Computed properties of AlAgCu4 (F-43m)

This crystal was derived from TiAgCu4 (F-43m) by replacing Ti by Al.

How was it computed?
The geometry is from r2SCAN (our DFT code, 500 eV cutoff) under symmetry constraints. Values from the hybrid HSE06 (our DFT code), PBEsol (our DFT code) and the machine-learned potential PET-OMAD-S follow a separate relaxation.

Computing times, on virtual CPUs of a shared AMD EPYC server
Method | k-points | One run
r2SCAN (our DFT code) | 9×9×9 | 40 s on 1 CPU
PBEsol (our DFT code) | 9×9×9 | 23 s on 1 CPU
r2SCAN+SOC (our DFT code) | 9×9×9 | 97 s on 1 CPU
r2SCAN-L (VASP) | 9×9×9 | not given
HSE06 (our DFT code) | 7×7×7 | 60 s on 4 CPUs
PET-OMAD-S | n/a | under 1 s on 1 CPU
One run is the wall time to compute the 6-atom cell from scratch, at fixed geometry with those k-points, plus any analysis of its bands, orbitals and charges, which differs between methods.

HSE06 tends to make a metal's bands too wide and its moments too large, so a GGA is often nearer to measurement. The density of states is a broadened average over interpolated bands, and can be 20% or more from the value at the Fermi level itself.

Where are the atoms?
The crystal is cubic (F-43m). Its primitive cell in JSON:
{"lattice_angstrom": [[3.4088, -2.4104, -2.4104], [0.0, 0.0, -4.8208], [3.4088, 2.4104, -2.4104]], "species": ["Al", "Cu", "Cu", "Cu", "Cu", "Ag"], "fractional": [[0.0, 0.0, 0.0], [0.3747, 0.8758, 0.3747], [0.3747, 0.3747, 0.8758], [0.3747, 0.3747, 0.3747], [0.8758, 0.3747, 0.3747], [0.75, 0.75, 0.75]]}

What does the calculation predict?
Property | Method and value
Formation energy (eV/atom) | r2SCAN gives −0.002, HSE06 gives 0.002, PBEsol gives −0.023, PET-OMAD-S gives −0.032
Volume per atom (Å³) | r2SCAN gives 13.20, HSE06 gives 13.71, PBEsol gives 13.04, PET-OMAD-S gives 13.01
Bulk modulus (GPa) | HSE06 gives 111, PBEsol gives 140, PET-OMAD-S gives 132
Density of states at E_F (states/eV per atom) | r2SCAN gives 0.41, HSE06 gives 0.35, PBEsol gives 0.42
Highest phonon at Γ (cm⁻¹) | r2SCAN gives 354, HSE06 gives 329, PBEsol gives 362, PET-OMAD-S gives 359

It has no band gap in r2SCAN. It has none in HSE06 either.

What is known of its stability?
At 0 K, r2SCAN finds no imaginary vibration at the zone centre.